Relaxed structures: SrZn2Al2

The outermost plane of Al on both faces of a (100) film of SrZn2Al2 was replaced by Si, Ga or In. The film has 20 atoms in its cell. They relaxed, at the in-plane lattice that an earlier step gave it.

A (100) film of SrZn2Al2, about 8 Å thick (on the ordered crystal's own axes), relaxed in PBEsol (VASP):
20
Lattice="11.2602 0 0 0 4.2084 0 0 0 19.3002" pbc="T T F"
Zn 1.269 2.104 6.433
Zn 9.992 2.104 6.433
Sr 5.63 2.104 6.476
Al 2.809 0 6.619
Al 8.451 0 6.619
Sr 0 0 8.521
Zn 4.393 0 8.602
Zn 6.867 0 8.602
Al 2.828 2.104 8.605
Al 8.432 2.104 8.605
Al 2.802 0 10.695
Al 8.458 0 10.695
Zn 1.237 2.104 10.698
Zn 10.023 2.104 10.698
Sr 5.63 2.104 10.779
Al 2.821 2.104 12.682
Al 8.44 2.104 12.682
Sr 0 0 12.824
Zn 4.362 0 12.868
Zn 6.899 0 12.868

A (100) film of SrZn2Al2, about 8 Å thick (on the ordered crystal's own axes), with Si for the outermost Al, relaxed in PBEsol (VASP):
20
Lattice="11.2602 0 0 0 4.2084 0 0 0 19.4375" pbc="T T F"
Zn 1.316 2.104 6.462
Sr 5.63 2.104 6.529
Zn 9.944 2.104 6.462
Si 2.862 0 6.73
Si 8.398 0 6.73
Sr 0 0 8.537
Al 2.819 2.104 8.601
Al 8.441 2.104 8.601
Zn 4.378 0 8.735
Zn 6.882 0 8.735
Zn 1.252 2.104 10.703
Zn 10.008 2.104 10.703
Al 2.811 0 10.837
Al 8.449 0 10.837
Sr 5.63 2.104 10.901
Si 2.768 2.104 12.708
Si 8.492 2.104 12.708
Sr 0 0 12.909
Zn 4.314 0 12.975
Zn 6.946 0 12.975

A (100) film of SrZn2Al2, about 8 Å thick (on the ordered crystal's own axes), with Ga for the outermost Al, relaxed in PBEsol (VASP):
20
Lattice="11.2602 0 0 0 4.2084 0 0 0 19.4375" pbc="T T F"
Zn 1.286 2.104 6.503
Zn 9.975 2.104 6.503
Sr 5.63 2.104 6.564
Ga 2.818 0 6.694
Ga 8.442 0 6.694
Sr 0 0 8.572
Zn 4.394 0 8.675
Zn 6.866 0 8.675
Al 2.835 2.104 8.683
Al 8.425 2.104 8.683
Al 2.795 0 10.755
Al 8.465 0 10.755
Zn 1.236 2.104 10.762
Zn 10.024 2.104 10.762
Sr 5.63 2.104 10.866
Ga 2.812 2.104 12.743
Ga 8.448 2.104 12.743
Sr 0 0 12.873
Zn 4.344 0 12.935
Zn 6.916 0 12.935

A (100) film of SrZn2Al2, about 8 Å thick (on the ordered crystal's own axes), with In for the outermost Al, relaxed in PBEsol (VASP):
20
Lattice="11.2602 0 0 0 4.2084 0 0 0 19.4375" pbc="T T F"
In 2.895 0 6.426
In 8.365 0 6.426
Zn 1.237 2.104 6.476
Sr 5.63 2.104 6.513
Zn 10.023 2.104 6.476
Sr 0 0 8.574
Zn 4.398 0 8.703
Zn 6.863 0 8.703
Al 2.854 2.104 8.696
Al 8.407 2.104 8.696
Al 2.777 0 10.741
Al 8.484 0 10.741
Zn 1.232 2.104 10.734
Zn 10.028 2.104 10.734
Sr 5.63 2.104 10.864
Sr 0 0 12.924
Zn 4.393 0 12.961
Zn 6.867 0 12.961
In 2.735 2.104 13.011
In 8.525 2.104 13.011
